Relaxed structures: CsTlBr3

A uniaxial stress strained CsTlBr3 along [110]. Positive strain is tensile. Indices refer to the conventional cell of the ordered crystal (Pm-3m). The atoms and the rest of the lattice relaxed, so that the only stress is the imposed one.

CsTlBr3 (Pm-3m), -3% uniaxial strain along [110], relaxed in PBE (VASP):
{"group": "Cmmm", "cell": {"a": 8.059, "b": 8.444, "c": 5.905}, "sites": [["Br", "2c", 0, 0.5, 0.5], ["Br", "4e", 0.25, 0.25, 0], ["Cs", "2d", 0, 0, 0.5], ["Tl", "2b", 0, 0.5, 0]]}

CsTlBr3 (Pm-3m), -1.5% uniaxial strain along [110], relaxed in PBE (VASP):
{"group": "Cmmm", "cell": {"a": 8.183, "b": 8.373, "c": 5.891}, "sites": [["Br", "2c", 0, 0.5, 0.5], ["Br", "4e", 0.25, 0.25, 0], ["Cs", "2d", 0, 0, 0.5], ["Tl", "2b", 0, 0.5, 0]]}

CsTlBr3 (Pm-3m), +1.5% uniaxial strain along [110], relaxed in PBE (VASP):
{"group": "Cmmm", "cell": {"a": 8.248, "b": 8.432, "c": 5.857}, "sites": [["Br", "2a", 0, 0, 0], ["Br", "4f", 0.25, 0.25, 0.5], ["Cs", "2b", 0, 0.5, 0], ["Tl", "2d", 0, 0, 0.5]]}

CsTlBr3 (Pm-3m), +3% uniaxial strain along [110], relaxed in PBE (VASP):
{"group": "Cmmm", "cell": {"a": 8.191, "b": 8.557, "c": 5.839}, "sites": [["Br", "2a", 0, 0, 0], ["Br", "4f", 0.25, 0.25, 0.5], ["Cs", "2b", 0, 0.5, 0], ["Tl", "2d", 0, 0, 0.5]]}

CsTlBr3 (Pm-3m), +3% uniaxial strain along [110], other dimensions held, relaxed in PBE (VASP):
{"group": "Cmmm", "cell": {"a": 8.308, "b": 8.557, "c": 5.874}, "sites": [["Br", "2a", 0, 0, 0], ["Br", "4f", 0.25, 0.25, 0.5], ["Cs", "2b", 0, 0.5, 0], ["Tl", "2d", 0, 0, 0.5]]}
